Relaxed structures: TaNbWRu3

In TaNbWRu3, every Ru atom was replaced by Cu, Mo or Ag. Each began in the structure of TaNbWRu3, and the atoms and the lattice relaxed within its symmetry.

TaNbWRu3 (Pm), relaxed in PBEsol (our DFT code):
{"group": "Pm", "cell": {"a": 4.523, "b": 3.004, "c": 6.909, "beta": 103.81}, "sites": [["Nb", "1a", 0.7012, 0, 0.3136], ["Ru", "1b", 0.2183, 0.5, 0.3477], ["Ru", "1b", 0.4487, 0.5, 0.9783], ["Ru", "1b", 0.8338, 0.5, 0.6718], ["Ta", "1a", 0.3314, 0, 0.6667], ["W", "1a", 0.9666, 0, 0.0219]]}

TaNbWRu3 (Pm), relaxed in SG4 (VASP):
{"group": "Pm", "cell": {"a": 4.522, "b": 3.007, "c": 6.911, "beta": 103.75}, "sites": [["Nb", "1a", 0.7009, 0, 0.314], ["Ru", "1b", 0.218, 0.5, 0.3474], ["Ru", "1b", 0.4495, 0.5, 0.9788], ["Ru", "1b", 0.8336, 0.5, 0.6715], ["Ta", "1a", 0.3311, 0, 0.6667], ["W", "1a", 0.9668, 0, 0.0215]]}

TaNbWCu3 (Pm), relaxed in PBEsol (our DFT code):
{"group": "Pm", "cell": {"a": 4.727, "b": 2.672, "c": 6.734, "beta": 92.51}, "sites": [["Cu", "1b", 0.2123, 0.5, 0.3117], ["Cu", "1b", 0.4984, 0.5, 0.9984], ["Cu", "1b", 0.7898, 0.5, 0.69], ["Nb", "1a", 0.7072, 0, 0.3372], ["Ta", "1a", 0.293, 0, 0.6613], ["W", "1a", 0.9993, 0, 0.0014]]}

TaNbWCu3 (Pm), relaxed in SG4 (VASP):
{"group": "Pm", "cell": {"a": 4.727, "b": 2.681, "c": 6.74, "beta": 92.49}, "sites": [["Cu", "1b", 0.2091, 0.5, 0.3129], ["Cu", "1b", 0.4984, 0.5, 0.9987], ["Cu", "1b", 0.7931, 0.5, 0.6884], ["Nb", "1a", 0.7046, 0, 0.3366], ["Ta", "1a", 0.2959, 0, 0.662], ["W", "1a", 0.999, 0, 0.0014]]}

TaNbWMo3 (started in Pm), relaxed in PBEsol (our DFT code) (doubtful: it relaxed to a cell whose proportions differ from the given one's by over 8%):
{"group": "Amm2", "cell": {"a": 3.172, "b": 4.498, "c": 13.485}, "sites": [["Mo", "2b", 0.5, 0, 0.1645], ["Mo", "2b", 0.5, 0, 0.4996], ["Mo", "2b", 0.5, 0, 0.8358], ["Nb", "2a", 0, 0, 0.3337], ["Ta", "2a", 0, 0, 0.6659], ["W", "2a", 0, 0, 0.0005]]}

TaNbWMo3 (Pm), relaxed in SG4 (VASP):
{"group": "Pm", "cell": {"a": 4.501, "b": 3.176, "c": 7.113, "beta": 108.43}, "sites": [["Mo", "1b", 0.1642, 0.5, 0.3285], ["Mo", "1b", 0.5005, 0.5, 0.0009], ["Mo", "1b", 0.8354, 0.5, 0.6708], ["Nb", "1a", 0.6663, 0, 0.3326], ["Ta", "1a", 0.334, 0, 0.6681], ["W", "1a", 0.9996, 0, 0.9991]]}

TaNbWAg3 (Pm), relaxed in PBEsol (our DFT code):
{"group": "Pm", "cell": {"a": 5.233, "b": 2.715, "c": 7.039, "beta": 97.89}, "sites": [["Ag", "1b", 0.176, 0.5, 0.6653], ["Ag", "1b", 0.4984, 0.5, 0.001], ["Ag", "1b", 0.8256, 0.5, 0.3335], ["Nb", "1a", 0.6828, 0, 0.6715], ["Ta", "1a", 0.3192, 0, 0.3299], ["W", "1a", 0.998, 0, 0.9988]]}

TaNbWAg3 (Pm), relaxed in SG4 (VASP):
{"group": "Pm", "cell": {"a": 5.229, "b": 2.717, "c": 7.039, "beta": 97.72}, "sites": [["Ag", "1b", 0.176, 0.5, 0.6656], ["Ag", "1b", 0.4985, 0.5, 0.0008], ["Ag", "1b", 0.8255, 0.5, 0.3334], ["Nb", "1a", 0.6828, 0, 0.6713], ["Ta", "1a", 0.3193, 0, 0.3301], ["W", "1a", 0.998, 0, 0.9988]]}

TaNbWMo3 (Pm), held on the lattice of TaNbWRu3, relaxed in r2SCAN (our DFT code):
{"group": "Pm", "cell": {"a": 4.534, "b": 3.031, "c": 6.933, "beta": 103.43}, "sites": [["Mo", "1b", 0.1616, 0.5, 0.3282], ["Mo", "1b", 0.5006, 0.5, 0.0008], ["Mo", "1b", 0.8378, 0.5, 0.6713], ["Nb", "1a", 0.666, 0, 0.3331], ["Ta", "1a", 0.3343, 0, 0.6676], ["W", "1a", 0.9997, 0, 0.9991]]}

TaNbWMo3 (Pm), held on the lattice of TaNbWRu3, relaxed in PBEsol (our DFT code):
{"group": "Pm", "cell": {"a": 4.523, "b": 3.004, "c": 6.909, "beta": 103.81}, "sites": [["Mo", "1b", 0.1621, 0.5, 0.3286], ["Mo", "1b", 0.5008, 0.5, 0.001], ["Mo", "1b", 0.837, 0.5, 0.6707], ["Nb", "1a", 0.6662, 0, 0.3331], ["Ta", "1a", 0.334, 0, 0.6675], ["W", "1a", 0.9999, 0, 0.9992]]}

TaNbWMo3 (Pm), held on the lattice of TaNbWRu3, relaxed in SG4 (VASP):
{"group": "Pm", "cell": {"a": 4.523, "b": 3.008, "c": 6.911, "beta": 103.74}, "sites": [["Mo", "1b", 0.1621, 0.5, 0.3286], ["Mo", "1b", 0.501, 0.5, 0.0011], ["Mo", "1b", 0.8369, 0.5, 0.6705], ["Nb", "1a", 0.6662, 0, 0.3331], ["Ta", "1a", 0.334, 0, 0.6674], ["W", "1a", 0.9999, 0, 0.9993]]}
